Relaxed structures: Cs2Sn2O3

One point defect at a time was put into Cs2Sn2O3: O vacancy; Sn vacancy; Cs vacancy (site 1 of 2). The perfect cell has 28 atoms. Its lattice was held, and the atoms relaxed.

Cs2Sn2O3 (R-3m), relaxed in PBEsol:
{"group": "R-3m", "cell": {"a": 6.231, "c": 15.936}, "sites": [["Cs", "3a", 0, 0, 0], ["Cs", "3b", 0, 0, 0.5], ["O", "9d", 0, 0.5, 0.5], ["Sn", "6c", 0, 0, 0.2306]]}

Cs2Sn2O3 (R-3m), relaxed in r2SCAN+rVV10:
{"group": "R-3m", "cell": {"a": 6.203, "c": 15.973}, "sites": [["Cs", "3a", 0, 0, 0], ["Cs", "3b", 0, 0, 0.5], ["O", "9d", 0, 0.5, 0.5], ["Sn", "6c", 0, 0, 0.2306]]}

A neutral O vacancy in Cs2Sn2O3 (R-3m), 28-atom cell, relaxed in r2SCAN:
{"group": "C2/m", "cell": {"a": 13.058, "b": 12.49, "c": 9.035, "beta": 93.53}, "sites": [["Cs", "4g", 0, 0.2476, 0], ["Cs", "4h", 0, 0.2545, 0.5], ["Cs", "4i", 0.2421, 0.5, 0.5028], ["Cs", "4i", 0.2451, 0, 0.9987], ["O", "2a", 0, 0, 0], ["O", "4f", 0.25, 0.25, 0.5], ["O", "8j", 0.1248, 0.3747, 0.247], ["O", "8j", 0.1261, 0.1249, 0.2482], ["Sn", "4i", 0.0217, 0.5, 0.2129], ["Sn", "4i", 0.0225, 0, 0.2301], ["Sn", "8j", 0.2291, 0.2502, 0.2713]]}

A neutral O vacancy in Cs2Sn2O3 (R-3m), 28-atom cell, relaxed in PBEsol:
{"group": "C2/m", "cell": {"a": 12.831, "b": 12.462, "c": 8.943, "beta": 92.33}, "sites": [["Cs", "4g", 0, 0.2473, 0], ["Cs", "4h", 0, 0.256, 0.5], ["Cs", "4i", 0.2424, 0.5, 0.501], ["Cs", "4i", 0.2452, 0, 0.9998], ["O", "2a", 0, 0, 0], ["O", "4f", 0.25, 0.25, 0.5], ["O", "8j", 0.1245, 0.3748, 0.2446], ["O", "8j", 0.1258, 0.1249, 0.2485], ["Sn", "4i", 0.0192, 0.5, 0.2113], ["Sn", "4i", 0.0199, 0, 0.2326], ["Sn", "8j", 0.231, 0.2501, 0.2689]]}

A neutral O vacancy in Cs2Sn2O3 (R-3m), 28-atom cell, relaxed in r2SCAN+rVV10:
{"group": "C2/m", "cell": {"a": 12.833, "b": 12.406, "c": 8.925, "beta": 92.7}, "sites": [["Cs", "4g", 0, 0.2474, 0], ["Cs", "4h", 0, 0.255, 0.5], ["Cs", "4i", 0.2428, 0.5, 0.5017], ["Cs", "4i", 0.245, 0, 0.999], ["O", "2a", 0, 0, 0], ["O", "4f", 0.25, 0.25, 0.5], ["O", "8j", 0.125, 0.3747, 0.2457], ["O", "8j", 0.1255, 0.1249, 0.2493], ["Sn", "4i", 0.0196, 0.5, 0.2126], ["Sn", "4i", 0.0198, 0, 0.2325], ["Sn", "8j", 0.231, 0.2499, 0.2691]]}

A neutral Sn vacancy in Cs2Sn2O3 (R-3m), 28-atom cell, relaxed in r2SCAN:
{"group": "R3m", "cell": {"a": 12.49, "c": 16.329}, "sites": [["Cs", "3a", 0, 0, 0.4735], ["Cs", "3a", 0, 0, 0.9746], ["Cs", "9b", 0.0306, 0.5153, 0.4897], ["Cs", "9b", 0.1725, 0.3451, 0.3398], ["O", "9b", 0.0843, 0.1687, 0.1743], ["O", "9b", 0.19, 0.095, 0.8509], ["O", "18c", 0.0903, 0.4198, 0.1627], ["Sn", "3a", 0, 0, 0.2282], ["Sn", "9b", 0.0073, 0.5036, 0.7742], ["Sn", "9b", 0.0207, 0.5104, 0.2307]]}

A neutral Sn vacancy in Cs2Sn2O3 (R-3m), 28-atom cell, relaxed in PBEsol:
{"group": "R3m", "cell": {"a": 12.462, "c": 15.936}, "sites": [["Cs", "3a", 0, 0, 0.4779], ["Cs", "3a", 0, 0, 0.9771], ["Cs", "9b", 0.033, 0.5165, 0.4906], ["Cs", "9b", 0.173, 0.346, 0.3386], ["O", "9b", 0.0851, 0.1702, 0.1779], ["O", "9b", 0.1882, 0.0941, 0.8542], ["O", "18c", 0.089, 0.4198, 0.1587], ["Sn", "3a", 0, 0, 0.2317], ["Sn", "9b", 0.0094, 0.5047, 0.7712], ["Sn", "9b", 0.022, 0.511, 0.2315]]}

A neutral Sn vacancy in Cs2Sn2O3 (R-3m), 28-atom cell, relaxed in r2SCAN+rVV10:
{"group": "R3m", "cell": {"a": 12.406, "c": 15.973}, "sites": [["Cs", "3a", 0, 0, 0.4786], ["Cs", "3a", 0, 0, 0.9772], ["Cs", "9b", 0.0279, 0.5139, 0.4907], ["Cs", "9b", 0.173, 0.3461, 0.3392], ["O", "9b", 0.0841, 0.1682, 0.1719], ["O", "9b", 0.1879, 0.0939, 0.8492], ["O", "18c", 0.09, 0.4195, 0.1635], ["Sn", "3a", 0, 0, 0.2288], ["Sn", "9b", 0.006, 0.503, 0.7716], ["Sn", "9b", 0.0179, 0.509, 0.2323]]}

A neutral Cs vacancy (site 1 of 2) in Cs2Sn2O3 (R-3m), 28-atom cell, relaxed in r2SCAN:
{"group": "R-3m", "cell": {"a": 12.49, "c": 16.329}, "sites": [["Cs", "3b", 0, 0, 0.5], ["Cs", "9d", 0, 0.5, 0.5], ["Cs", "9e", 0, 0.5, 0], ["O", "18g", 0, 0.2495, 0.5], ["O", "18h", 0.0857, 0.1714, 0.1746], ["Sn", "6c", 0, 0, 0.2272], ["Sn", "18h", 0.0029, 0.5014, 0.7736]]}

A neutral Cs vacancy (site 1 of 2) in Cs2Sn2O3 (R-3m), 28-atom cell, relaxed in PBEsol:
{"group": "R-3m", "cell": {"a": 12.462, "c": 15.936}, "sites": [["Cs", "3b", 0, 0, 0.5], ["Cs", "9d", 0, 0.5, 0.5], ["Cs", "9e", 0, 0.5, 0], ["O", "18g", 0, 0.2494, 0.5], ["O", "18h", 0.0859, 0.1718, 0.1744], ["Sn", "6c", 0, 0, 0.2283], ["Sn", "18h", 0.0024, 0.5012, 0.7712]]}

A neutral Cs vacancy (site 1 of 2) in Cs2Sn2O3 (R-3m), 28-atom cell, relaxed in r2SCAN+rVV10:
{"group": "R-3m", "cell": {"a": 12.406, "c": 15.973}, "sites": [["Cs", "3b", 0, 0, 0.5], ["Cs", "9d", 0, 0.5, 0.5], ["Cs", "9e", 0, 0.5, 0], ["O", "18g", 0, 0.2496, 0.5], ["O", "18h", 0.0856, 0.1712, 0.1728], ["Sn", "6c", 0, 0, 0.2274], ["Sn", "18h", 0.0022, 0.5011, 0.7708]]}
